Relaxed structures: NbWCo6

In NbWCo6, every W atom was replaced by Mo or Ta. Each began in the structure of NbWCo6, and the atoms and the lattice relaxed within its symmetry.

NbMoCo6 (P-6m2), relaxed in PBE (VASP):
{"group": "P-6m2", "cell": {"a": 5.137, "c": 4.108}, "sites": [["Co", "3j", 0.1618, 0.3235, 0], ["Co", "3k", 0.3147, 0.1573, 0.5], ["Mo", "1d", "1/3", "2/3", 0.5], ["Nb", "1e", "2/3", "1/3", 0]]}
